Relaxed structures: Zr2CS

In Zr2CS, every S atom was replaced by O, Se or Te. Each began in the structure of Zr2CS, and the atoms and the lattice relaxed within its symmetry.

Zr2CO (P63/mmc), relaxed in PBEsol (VASP):
{"group": "P6_3/mmc", "cell": {"a": 3.222, "c": 11.167}, "sites": [["C", "2a", 0, 0, 0], ["O", "2d", "1/3", "2/3", 0.75], ["Zr", "4f", "1/3", "2/3", 0.1126]]}

Zr2CSe (P63/mmc), relaxed in PBEsol (VASP):
{"group": "P6_3/mmc", "cell": {"a": 3.439, "c": 12.509}, "sites": [["C", "2a", 0, 0, 0], ["Se", "2d", "1/3", "2/3", 0.75], ["Zr", "4f", "1/3", "2/3", 0.0963]]}

Zr2CTe (P63/mmc), relaxed in PBEsol (VASP):
{"group": "P6_3/mmc", "cell": {"a": 3.514, "c": 13.204}, "sites": [["C", "2a", 0, 0, 0], ["Te", "2d", "1/3", "2/3", 0.75], ["Zr", "4f", "1/3", "2/3", 0.089]]}

Zr2CSe (P63/mmc), held on the lattice of Zr2CS, relaxed in r2SCAN (VASP):
{"group": "P6_3/mmc", "cell": {"a": 3.429, "c": 12.197}, "sites": [["C", "2a", 0, 0, 0], ["Se", "2d", "1/3", "2/3", 0.75], ["Zr", "4f", "1/3", "2/3", 0.0968]]}

Zr2CSe (P63/mmc), held on the lattice of Zr2CS, relaxed in PBEsol (VASP):
{"group": "P6_3/mmc", "cell": {"a": 3.388, "c": 12.11}, "sites": [["C", "2a", 0, 0, 0], ["Se", "2d", "1/3", "2/3", 0.75], ["Zr", "4f", "1/3", "2/3", 0.0975]]}
